Crystal record: Hf2GaB6 (P6/mmm)

Hf2GaB6 was derived from Hf2AlB6 (P6/mmm) by replacing Al by Ga.

Method
r2SCAN: meta-GGA DFT (our DFT code), gave the structure
HSE06: hybrid DFT (our DFT code), relaxed for itself
PBEsol: plane-wave DFT (our DFT code), relaxed for itself

Computing times, on virtual CPUs of a shared AMD EPYC server
Method | k-points | One run
r2SCAN (our DFT code) | 7×7×9 | 32 s on 1 CPU
PBEsol (our DFT code) | 7×7×9 | 16 s on 1 CPU
TM (VASP) | 7×7×9 | not given
MS2 (GPAW) | 7×7×9 | not given
HSE06 (our DFT code) | 7×7×9 | 44 s on 4 CPUs
One run is the wall time to compute the 9-atom cell from scratch, at fixed geometry with those k-points, plus any analysis of its bands, orbitals and charges, which differs between methods.

The resistivity is only the part that phonons cause in a perfect, ordered crystal, by the Boltzmann equation with harmonic phonons and no thermal expansion. In tests, half of 74 compounds measured 1.1 to 2 times r2SCAN's value, or 1.2 to 2.1 times PBEsol's, in part from their defects. A quarter measured more, carbides often several times as much, and a few about a third less than was computed. Spin-orbit coupling is left out, and can matter with Hf: in tests with Ta, W, Re, Ir and Pt, leaving it out put the resistivity 4 to 36% low. The mean over directions is the inverse of the mean conductivity, and is near a polycrystal's value. HSE06 tends to make a metal's bands too wide and its moments too large, so a GGA is often nearer to measurement.

Structure
{"space_group": "P6/mmm (No. 191)", "abc_angstrom": [5.349, 5.349, 3.543], "angles": [90, 90, 120], "sites": [["B", "6k", 0, 0.3344, 0.5], ["Ga", "1a", 0, 0, 0], ["Hf", "2c", 0.3333, 0.6667, 0]]}

Properties
Formation energy (eV/atom): r2SCAN gives −0.457, HSE06 gives −0.471, PBEsol gives −0.487
Volume per atom (Å³): r2SCAN gives 9.75, HSE06 gives 9.72, PBEsol gives 9.60
Resistivity from phonons at 300 K (mean over directions), in μΩ cm: r2SCAN gives 16.5, PBEsol gives 13.6
Bulk modulus (GPa): HSE06 gives 199, PBEsol gives 201

It has no band gap in r2SCAN, and the states at the Fermi level are mainly Hf d and B p. It has none in HSE06 either.

Stability
At 0 K, r2SCAN finds no imaginary vibration in a supercell of 144 atoms.